Relaxed structures: WSeTe

Biaxial strain was applied to WSeTe in the (0001) plane. Positive strain is tensile. The atoms and the rest of the lattice relaxed, so that the only stress is the imposed one.

WSeTe (P3m1), relaxed in rev-vdW-DF2 (Quantum ESPRESSO):
{"group": "P3m1", "cell": {"a": 3.418, "c": 27.367}, "sites": [["Se", "1a", 0, 0, 0.1862], ["Se", "1a", 0, 0, 0.5663], ["Se", "1a", 0, 0, 0.6858], ["Se", "1c", "2/3", "1/3", 0.9362], ["Te", "1a", 0, 0, 0.0584], ["Te", "1c", "2/3", "1/3", 0.308], ["Te", "1c", "2/3", "1/3", 0.4443], ["Te", "1c", "2/3", "1/3", 0.8084], ["W", "1a", 0, 0, 0.3762], ["W", "1a", 0, 0, 0.877], ["W", "1c", "2/3", "1/3", 0.127], ["W", "1c", "2/3", "1/3", 0.6261]]}

WSeTe (P3m1), -1.2% biaxial strain in the (0001) plane, relaxed in rev-vdW-DF2 (Quantum ESPRESSO):
{"group": "P3m1", "cell": {"a": 3.377, "c": 27.524}, "sites": [["Se", "1a", 0, 0, 0.1864], ["Se", "1a", 0, 0, 0.5661], ["Se", "1a", 0, 0, 0.686], ["Se", "1c", "2/3", "1/3", 0.9364], ["Te", "1a", 0, 0, 0.0581], ["Te", "1c", "2/3", "1/3", 0.3077], ["Te", "1c", "2/3", "1/3", 0.4446], ["Te", "1c", "2/3", "1/3", 0.8082], ["W", "1a", 0, 0, 0.3763], ["W", "1a", 0, 0, 0.877], ["W", "1c", "2/3", "1/3", 0.1269], ["W", "1c", "2/3", "1/3", 0.6261]]}

WSeTe (P3m1), -2.4% biaxial strain in the (0001) plane, relaxed in rev-vdW-DF2 (Quantum ESPRESSO):
{"group": "P3m1", "cell": {"a": 3.336, "c": 27.688}, "sites": [["Se", "1a", 0, 0, 0.1865], ["Se", "1a", 0, 0, 0.566], ["Se", "1a", 0, 0, 0.6863], ["Se", "1c", "2/3", "1/3", 0.9367], ["Te", "1a", 0, 0, 0.0578], ["Te", "1c", "2/3", "1/3", 0.3075], ["Te", "1c", "2/3", "1/3", 0.4449], ["Te", "1c", "2/3", "1/3", 0.8079], ["W", "1a", 0, 0, 0.3763], ["W", "1a", 0, 0, 0.877], ["W", "1c", "2/3", "1/3", 0.1269], ["W", "1c", "2/3", "1/3", 0.6262]]}

WSeTe (P3m1), -3.6% biaxial strain in the (0001) plane, relaxed in rev-vdW-DF2 (Quantum ESPRESSO):
{"group": "P3m1", "cell": {"a": 3.295, "c": 27.858}, "sites": [["Se", "1a", 0, 0, 0.1867], ["Se", "1a", 0, 0, 0.5659], ["Se", "1a", 0, 0, 0.6865], ["Se", "1c", "2/3", "1/3", 0.9368], ["Te", "1a", 0, 0, 0.0576], ["Te", "1c", "2/3", "1/3", 0.3074], ["Te", "1c", "2/3", "1/3", 0.4452], ["Te", "1c", "2/3", "1/3", 0.8077], ["W", "1a", 0, 0, 0.3763], ["W", "1a", 0, 0, 0.877], ["W", "1c", "2/3", "1/3", 0.1269], ["W", "1c", "2/3", "1/3", 0.6262]]}

WSeTe (P3m1), -3.6% biaxial strain in the (0001) plane, other dimensions held, relaxed in rev-vdW-DF2 (Quantum ESPRESSO):
{"group": "P3m1", "cell": {"a": 3.295, "c": 27.357}, "sites": [["Se", "1a", 0, 0, 0.1877], ["Se", "1a", 0, 0, 0.5649], ["Se", "1a", 0, 0, 0.6875], ["Se", "1c", "2/3", "1/3", 0.9378], ["Te", "1a", 0, 0, 0.0564], ["Te", "1c", "2/3", "1/3", 0.3063], ["Te", "1c", "2/3", "1/3", 0.4464], ["Te", "1c", "2/3", "1/3", 0.8065], ["W", "1a", 0, 0, 0.3764], ["W", "1a", 0, 0, 0.877], ["W", "1c", "2/3", "1/3", 0.1269], ["W", "1c", "2/3", "1/3", 0.6263]]}
